Relaxed structures: Li3RhH4

In Li3RhH4, one Rh atom in 8 was replaced by Co, Ni or Pt. All runs used one cell of 64 atoms, in which the atoms and the lattice relaxed.

Li3RhH4 (Cmcm), relaxed in r2SCAN (doubtful: two programs disagree under PBEsol):
{"group": "Cmcm", "cell": {"a": 3.762, "b": 8.874, "c": 8.775}, "sites": [["H", "8f", 0, 0.1692, 0.6126], ["H", "8f", 0, 0.437, 0.623], ["Li", "4c", 0, 0.0099, 0.25], ["Li", "8f", 0, 0.3371, 0.0702], ["Rh", "4c", 0, 0.2989, 0.75]]}

Li3RhH4 (Cmcm), relaxed in r2SCAN+rVV10:
{"group": "Cmcm", "cell": {"a": 3.737, "b": 8.853, "c": 8.743}, "sites": [["H", "8f", 0, 0.1692, 0.6122], ["H", "8f", 0, 0.4378, 0.6227], ["Li", "4c", 0, 0.0093, 0.25], ["Li", "8f", 0, 0.3374, 0.07], ["Rh", "4c", 0, 0.2992, 0.75]]}

Li3RhH4 (Cmcm), relaxed in HSE06:
{"group": "Cmcm", "cell": {"a": 3.74, "b": 8.874, "c": 8.77}, "sites": [["H", "8f", 0, 0.1693, 0.6126], ["H", "8f", 0, 0.4374, 0.6228], ["Li", "4c", 0, 0.0088, 0.25], ["Li", "8f", 0, 0.3378, 0.0694], ["Rh", "4c", 0, 0.2993, 0.75]]}

Li3RhH4 (Cmcm), relaxed in PBEsol0:
{"group": "Cmcm", "cell": {"a": 3.724, "b": 8.813, "c": 8.698}, "sites": [["H", "8f", 0, 0.169, 0.612], ["H", "8f", 0, 0.4378, 0.6225], ["Li", "4c", 0, 0.0096, 0.25], ["Li", "8f", 0, 0.3369, 0.0703], ["Rh", "4c", 0, 0.2991, 0.75]]}

Co substituting for Rh in Li3RhH4 (Cmcm), 1 in 8, relaxed in r2SCAN:
{"group": "Fmm2", "cell": {"a": 7.451, "b": 17.526, "c": 17.737}, "sites": [["Co", "4a", 0, 0, 0.2744], ["H", "8c", 0, 0.0592, 0.3396], ["H", "8c", 0, 0.0636, 0.8431], ["H", "8c", 0, 0.0645, 0.2142], ["H", "8c", 0, 0.0687, 0.7093], ["H", "8c", 0, 0.1809, 0.5406], ["H", "8c", 0, 0.182, 0.0402], ["H", "8c", 0, 0.1856, 0.4065], ["H", "8c", 0, 0.1871, 0.9063], ["H", "16e", 0.2444, 0.0635, 0.0937], ["H", "16e", 0.2478, 0.1864, 0.1566], ["H", "16e", 0.2486, 0.1812, 0.2904], ["H", "16e", 0.2493, 0.0684, 0.4593], ["Li", "4a", 0, 0, 0.1227], ["Li", "4a", 0, 0, 0.6202], ["Li", "8b", 0.25, 0.25, 0.3794], ["Li", "8c", 0, 0.0898, 0.9548], ["Li", "8c", 0, 0.0902, 0.4576], ["Li", "8c", 0, 0.1575, 0.2947], ["Li", "8c", 0, 0.1597, 0.7931], ["Li", "8c", 0, 0.2498, 0.6297], ["Li", "8d", 0.2425, 0, 0.369], ["Li", "16e", 0.2475, 0.0897, 0.2066], ["Li", "16e", 0.2489, 0.1599, 0.0438], ["Rh", "4a", 0, 0, 0.7742], ["Rh", "8b", 0.25, 0.25, 0.2256], ["Rh", "8c", 0, 0.2494, 0.4755], ["Rh", "8d", 0.2479, 0, 0.0244]]}

Co substituting for Rh in Li3RhH4 (Cmcm), 1 in 8, relaxed in PBEsol:
{"group": "Fmm2", "cell": {"a": 7.454, "b": 17.318, "c": 17.646}, "sites": [["Co", "4a", 0, 0, 0.2749], ["H", "8c", 0, 0.0594, 0.3407], ["H", "8c", 0, 0.0642, 0.8441], ["H", "8c", 0, 0.0654, 0.2148], ["H", "8c", 0, 0.0697, 0.7096], ["H", "8c", 0, 0.1798, 0.5403], ["H", "8c", 0, 0.1811, 0.0399], ["H", "8c", 0, 0.185, 0.4054], ["H", "8c", 0, 0.1866, 0.9052], ["H", "16e", 0.244, 0.064, 0.0947], ["H", "16e", 0.248, 0.1858, 0.1556], ["H", "16e", 0.2488, 0.1801, 0.2901], ["H", "16e", 0.2495, 0.0694, 0.4595], ["Li", "4a", 0, 0, 0.1234], ["Li", "4a", 0, 0, 0.6206], ["Li", "8b", 0.25, 0.25, 0.3789], ["Li", "8c", 0, 0.0892, 0.9557], ["Li", "8c", 0, 0.0894, 0.4586], ["Li", "8c", 0, 0.1583, 0.2937], ["Li", "8c", 0, 0.1605, 0.792], ["Li", "8c", 0, 0.2496, 0.6292], ["Li", "8d", 0.2428, 0, 0.3694], ["Li", "16e", 0.2473, 0.0889, 0.2078], ["Li", "16e", 0.2489, 0.1605, 0.0427], ["Rh", "4a", 0, 0, 0.7746], ["Rh", "8b", 0.25, 0.25, 0.2252], ["Rh", "8c", 0, 0.2493, 0.475], ["Rh", "8d", 0.2476, 0, 0.0248]]}

Co substituting for Rh in Li3RhH4 (Cmcm), 1 in 8, relaxed in r2SCAN+rVV10:
{"group": "Fmm2", "cell": {"a": 7.415, "b": 17.46, "c": 17.675}, "sites": [["Co", "4a", 0, 0, 0.2747], ["H", "8c", 0, 0.0594, 0.3402], ["H", "8c", 0, 0.0637, 0.8435], ["H", "8c", 0, 0.0648, 0.2142], ["H", "8c", 0, 0.069, 0.7092], ["H", "8c", 0, 0.1807, 0.5406], ["H", "8c", 0, 0.1816, 0.0402], ["H", "8c", 0, 0.1855, 0.406], ["H", "8c", 0, 0.1868, 0.9059], ["H", "16e", 0.2445, 0.0636, 0.0941], ["H", "16e", 0.2478, 0.1862, 0.1562], ["H", "16e", 0.2486, 0.1809, 0.2905], ["H", "16e", 0.2494, 0.0687, 0.4592], ["Li", "4a", 0, 0, 0.123], ["Li", "4a", 0, 0, 0.6204], ["Li", "8b", 0.25, 0.25, 0.3792], ["Li", "8c", 0, 0.0899, 0.9547], ["Li", "8c", 0, 0.0901, 0.4572], ["Li", "8c", 0, 0.1575, 0.2948], ["Li", "8c", 0, 0.1597, 0.7932], ["Li", "8c", 0, 0.2498, 0.6295], ["Li", "8d", 0.2428, 0, 0.3692], ["Li", "16e", 0.2475, 0.0898, 0.2065], ["Li", "16e", 0.249, 0.1598, 0.0439], ["Rh", "4a", 0, 0, 0.7743], ["Rh", "8b", 0.25, 0.25, 0.2255], ["Rh", "8c", 0, 0.2494, 0.4753], ["Rh", "8d", 0.2479, 0, 0.0246]]}

Co substituting for Rh in Li3RhH4 (Cmcm), 1 in 8, relaxed in HSE06:
{"group": "Fmm2", "cell": {"a": 7.418, "b": 17.527, "c": 17.716}, "sites": [["Co", "4a", 0, 0, 0.2747], ["H", "8c", 0, 0.0601, 0.3406], ["H", "8c", 0, 0.0637, 0.8433], ["H", "8c", 0, 0.0651, 0.2134], ["H", "8c", 0, 0.0688, 0.7094], ["H", "8c", 0, 0.1811, 0.5406], ["H", "8c", 0, 0.1816, 0.0405], ["H", "8c", 0, 0.1863, 0.4062], ["H", "8c", 0, 0.1865, 0.9063], ["H", "16e", 0.2455, 0.0636, 0.0939], ["H", "16e", 0.2481, 0.1864, 0.1565], ["H", "16e", 0.2486, 0.181, 0.2906], ["H", "16e", 0.249, 0.0684, 0.4593], ["Li", "4a", 0, 0, 0.1232], ["Li", "4a", 0, 0, 0.6207], ["Li", "8b", 0.25, 0.25, 0.3791], ["Li", "8c", 0, 0.0898, 0.9547], ["Li", "8c", 0, 0.0908, 0.4561], ["Li", "8c", 0, 0.1569, 0.295], ["Li", "8c", 0, 0.1595, 0.7936], ["Li", "8c", 0, 0.25, 0.1294], ["Li", "8d", 0.2409, 0, 0.3692], ["Li", "16e", 0.2472, 0.0902, 0.206], ["Li", "16e", 0.2493, 0.1595, 0.0439], ["Rh", "4a", 0, 0, 0.7744], ["Rh", "8b", 0.25, 0.25, 0.2256], ["Rh", "8c", 0, 0.2498, 0.4755], ["Rh", "8d", 0.2487, 0, 0.0246]]}

Co substituting for Rh in Li3RhH4 (Cmcm), 1 in 8, relaxed in PBEsol0:
{"group": "Fmm2", "cell": {"a": 7.388, "b": 17.372, "c": 17.59}, "sites": [["Co", "4a", 0, 0, 0.2747], ["H", "8c", 0, 0.0601, 0.3407], ["H", "8c", 0, 0.0639, 0.8436], ["H", "8c", 0, 0.0651, 0.2137], ["H", "8c", 0, 0.0691, 0.7093], ["H", "8c", 0, 0.1808, 0.5407], ["H", "8c", 0, 0.1812, 0.0406], ["H", "8c", 0, 0.186, 0.4059], ["H", "8c", 0, 0.1864, 0.906], ["H", "16e", 0.2453, 0.0638, 0.0942], ["H", "16e", 0.2481, 0.1862, 0.1562], ["H", "16e", 0.2487, 0.1807, 0.2907], ["H", "16e", 0.2491, 0.0688, 0.4592], ["Li", "4a", 0, 0, 0.123], ["Li", "4a", 0, 0, 0.6203], ["Li", "8b", 0.25, 0.25, 0.3794], ["Li", "8c", 0, 0.0894, 0.955], ["Li", "8c", 0, 0.0902, 0.4563], ["Li", "8c", 0, 0.1573, 0.2944], ["Li", "8c", 0, 0.16, 0.7931], ["Li", "8c", 0, 0.25, 0.6297], ["Li", "8d", 0.2411, 0, 0.3688], ["Li", "16e", 0.2471, 0.0896, 0.2066], ["Li", "16e", 0.2494, 0.1599, 0.0435], ["Rh", "4a", 0, 0, 0.7744], ["Rh", "8b", 0.25, 0.25, 0.2256], ["Rh", "8c", 0, 0.2498, 0.4755], ["Rh", "8d", 0.2485, 0, 0.0246]]}

Ni substituting for Rh in Li3RhH4 (Cmcm), 1 in 8, relaxed in r2SCAN:
{"group": "Fmm2", "cell": {"a": 7.55, "b": 17.473, "c": 17.692}, "sites": [["H", "8c", 0, 0.0578, 0.1634], ["H", "8c", 0, 0.0636, 0.285], ["H", "8c", 0, 0.0638, 0.6571], ["H", "8c", 0, 0.0687, 0.7913], ["H", "8c", 0, 0.1801, 0.959], ["H", "8c", 0, 0.1825, 0.4605], ["H", "8c", 0, 0.1831, 0.0934], ["H", "8c", 0, 0.188, 0.5943], ["H", "16e", 0.2416, 0.0638, 0.4063], ["H", "16e", 0.2474, 0.1863, 0.3441], ["H", "16e", 0.249, 0.181, 0.2098], ["H", "16e", 0.2491, 0.0687, 0.0408], ["Li", "4a", 0, 0, 0.3797], ["Li", "4a", 0, 0, 0.8804], ["Li", "8b", 0.25, 0.25, 0.1203], ["Li", "8c", 0, 0.0898, 0.0365], ["Li", "8c", 0, 0.0906, 0.5443], ["Li", "8c", 0, 0.1603, 0.707], ["Li", "8c", 0, 0.1618, 0.2052], ["Li", "8c", 0, 0.2492, 0.8698], ["Li", "8d", 0.2486, 0, 0.6303], ["Li", "16e", 0.2476, 0.0906, 0.7937], ["Li", "16e", 0.2476, 0.1608, 0.4559], ["Ni", "4a", 0, 0, 0.2264], ["Rh", "4a", 0, 0, 0.7263], ["Rh", "8b", 0.25, 0.25, 0.2747], ["Rh", "8c", 0, 0.2483, 0.0249], ["Rh", "8d", 0.2469, 0, 0.4756]]}

Ni substituting for Rh in Li3RhH4 (Cmcm), 1 in 8, relaxed in PBEsol:
{"group": "Fmm2", "cell": {"a": 7.545, "b": 17.274, "c": 17.604}, "sites": [["H", "8c", 0, 0.0582, 0.338], ["H", "8c", 0, 0.0645, 0.8442], ["H", "8c", 0, 0.0649, 0.2152], ["H", "8c", 0, 0.0697, 0.7094], ["H", "8c", 0, 0.1797, 0.5408], ["H", "8c", 0, 0.1812, 0.0393], ["H", "8c", 0, 0.1829, 0.4056], ["H", "8c", 0, 0.1871, 0.9047], ["H", "16e", 0.2446, 0.0644, 0.0947], ["H", "16e", 0.2477, 0.1858, 0.1549], ["H", "16e", 0.2487, 0.0697, 0.4595], ["H", "16e", 0.2493, 0.18, 0.29], ["Li", "4a", 0, 0, 0.1204], ["Li", "4a", 0, 0, 0.6205], ["Li", "8b", 0.25, 0.25, 0.3791], ["Li", "8c", 0, 0.0894, 0.4637], ["Li", "8c", 0, 0.0896, 0.9568], ["Li", "8c", 0, 0.1609, 0.7922], ["Li", "8c", 0, 0.1622, 0.2935], ["Li", "8c", 0, 0.2494, 0.6296], ["Li", "8d", 0.2494, 0, 0.8702], ["Li", "16e", 0.2478, 0.0899, 0.7073], ["Li", "16e", 0.2482, 0.1616, 0.0429], ["Ni", "4a", 0, 0, 0.2738], ["Rh", "4a", 0, 0, 0.7745], ["Rh", "8b", 0.25, 0.25, 0.2248], ["Rh", "8c", 0, 0.2487, 0.4747], ["Rh", "8d", 0.2489, 0, 0.0248]]}

Ni substituting for Rh in Li3RhH4 (Cmcm), 1 in 8, relaxed in r2SCAN+rVV10:
{"group": "Fmm2", "cell": {"a": 7.514, "b": 17.405, "c": 17.627}, "sites": [["H", "8c", 0, 0.058, 0.1626], ["H", "8c", 0, 0.0638, 0.2847], ["H", "8c", 0, 0.064, 0.6567], ["H", "8c", 0, 0.069, 0.7915], ["H", "8c", 0, 0.1797, 0.9589], ["H", "8c", 0, 0.1823, 0.4604], ["H", "8c", 0, 0.1828, 0.0938], ["H", "8c", 0, 0.1879, 0.5947], ["H", "16e", 0.2409, 0.064, 0.4058], ["H", "16e", 0.2475, 0.1862, 0.3445], ["H", "16e", 0.2491, 0.1807, 0.2096], ["H", "16e", 0.2493, 0.0691, 0.0409], ["Li", "4a", 0, 0, 0.3791], ["Li", "4a", 0, 0, 0.8804], ["Li", "8b", 0.25, 0.25, 0.1205], ["Li", "8c", 0, 0.0895, 0.037], ["Li", "8c", 0, 0.0907, 0.5445], ["Li", "8c", 0, 0.1603, 0.707], ["Li", "8c", 0, 0.1616, 0.205], ["Li", "8c", 0, 0.2492, 0.8701], ["Li", "8d", 0.2486, 0, 0.6301], ["Li", "16e", 0.2477, 0.1608, 0.456], ["Li", "16e", 0.2478, 0.0906, 0.7937], ["Ni", "4a", 0, 0, 0.226], ["Rh", "4a", 0, 0, 0.7263], ["Rh", "8b", 0.25, 0.25, 0.2748], ["Rh", "8c", 0, 0.2483, 0.025], ["Rh", "8d", 0.2464, 0, 0.4755]]}

Pt substituting for Rh in Li3RhH4 (Cmcm), 1 in 8, relaxed in r2SCAN (doubtful: two programs disagree under PBEsol):
{"group": "Fmm2", "cell": {"a": 7.614, "b": 17.511, "c": 17.732}, "sites": [["H", "8c", 0, 0.0633, 0.3407], ["H", "8c", 0, 0.0636, 0.8427], ["H", "8c", 0, 0.0681, 0.2093], ["H", "8c", 0, 0.0685, 0.7084], ["H", "8c", 0, 0.1804, 0.541], ["H", "8c", 0, 0.1824, 0.0398], ["H", "8c", 0, 0.1836, 0.407], ["H", "8c", 0, 0.1878, 0.9062], ["H", "16e", 0.245, 0.0638, 0.0931], ["H", "16e", 0.248, 0.1864, 0.1562], ["H", "16e", 0.2496, 0.0689, 0.4592], ["H", "16e", 0.2497, 0.1813, 0.2904], ["Li", "4a", 0, 0, 0.1169], ["Li", "4a", 0, 0, 0.619], ["Li", "8b", 0.25, 0.25, 0.3804], ["Li", "8c", 0, 0.0896, 0.4639], ["Li", "8c", 0, 0.091, 0.9574], ["Li", "8c", 0, 0.1606, 0.7936], ["Li", "8c", 0, 0.1652, 0.2939], ["Li", "8c", 0, 0.2491, 0.6305], ["Li", "8d", 0.2397, 0, 0.8707], ["Li", "16e", 0.2439, 0.0905, 0.7065], ["Li", "16e", 0.2481, 0.1611, 0.044], ["Pt", "4a", 0, 0, 0.2732], ["Rh", "4a", 0, 0, 0.7733], ["Rh", "8b", 0.25, 0.25, 0.2254], ["Rh", "8c", 0, 0.2486, 0.4754], ["Rh", "8d", 0.248, 0, 0.024]]}

Pt substituting for Rh in Li3RhH4 (Cmcm), 1 in 8, relaxed in PBEsol (doubtful: two programs disagree under PBEsol):
{"group": "Fmm2", "cell": {"a": 7.607, "b": 17.309, "c": 17.642}, "sites": [["H", "8c", 0, 0.0641, 0.1576], ["H", "8c", 0, 0.0642, 0.6561], ["H", "8c", 0, 0.0695, 0.2903], ["H", "8c", 0, 0.0695, 0.7911], ["H", "8c", 0, 0.1796, 0.9592], ["H", "8c", 0, 0.1813, 0.4606], ["H", "8c", 0, 0.183, 0.094], ["H", "8c", 0, 0.1872, 0.595], ["H", "16e", 0.2453, 0.0644, 0.4057], ["H", "16e", 0.2478, 0.1859, 0.345], ["H", "16e", 0.2496, 0.0699, 0.0403], ["H", "16e", 0.2497, 0.1803, 0.21], ["Li", "4a", 0, 0, 0.3822], ["Li", "4a", 0, 0, 0.8803], ["Li", "8b", 0.25, 0.25, 0.1202], ["Li", "8c", 0, 0.0889, 0.0357], ["Li", "8c", 0, 0.0903, 0.5417], ["Li", "8c", 0, 0.1611, 0.7074], ["Li", "8c", 0, 0.1655, 0.207], ["Li", "8c", 0, 0.2492, 0.8703], ["Li", "8d", 0.2402, 0, 0.6286], ["Li", "16e", 0.2442, 0.09, 0.7928], ["Li", "16e", 0.2484, 0.1617, 0.4573], ["Pt", "4a", 0, 0, 0.226], ["Rh", "4a", 0, 0, 0.726], ["Rh", "8b", 0.25, 0.25, 0.2751], ["Rh", "8c", 0, 0.2486, 0.0252], ["Rh", "8d", 0.248, 0, 0.4754]]}

Pt substituting for Rh in Li3RhH4 (Cmcm), 1 in 8, relaxed in r2SCAN+rVV10:
{"group": "Fmm2", "cell": {"a": 7.576, "b": 17.438, "c": 17.663}, "sites": [["H", "8c", 0, 0.0635, 0.1586], ["H", "8c", 0, 0.0638, 0.6568], ["H", "8c", 0, 0.0685, 0.2906], ["H", "8c", 0, 0.0688, 0.7917], ["H", "8c", 0, 0.1801, 0.9589], ["H", "8c", 0, 0.1821, 0.4602], ["H", "8c", 0, 0.1833, 0.0934], ["H", "8c", 0, 0.1876, 0.5944], ["H", "16e", 0.2447, 0.064, 0.4064], ["H", "16e", 0.2479, 0.1862, 0.3443], ["H", "16e", 0.2497, 0.0692, 0.0409], ["H", "16e", 0.2497, 0.181, 0.2096], ["Li", "4a", 0, 0, 0.3826], ["Li", "4a", 0, 0, 0.8808], ["Li", "8b", 0.25, 0.25, 0.1198], ["Li", "8c", 0, 0.0894, 0.0364], ["Li", "8c", 0, 0.0911, 0.5428], ["Li", "8c", 0, 0.1606, 0.7063], ["Li", "8c", 0, 0.165, 0.206], ["Li", "8c", 0, 0.2492, 0.8698], ["Li", "8d", 0.2398, 0, 0.629], ["Li", "16e", 0.2441, 0.0906, 0.7937], ["Li", "16e", 0.2482, 0.161, 0.456], ["Pt", "4a", 0, 0, 0.2264], ["Rh", "4a", 0, 0, 0.7265], ["Rh", "8b", 0.25, 0.25, 0.2747], ["Rh", "8c", 0, 0.2486, 0.0248], ["Rh", "8d", 0.2477, 0, 0.4759]]}
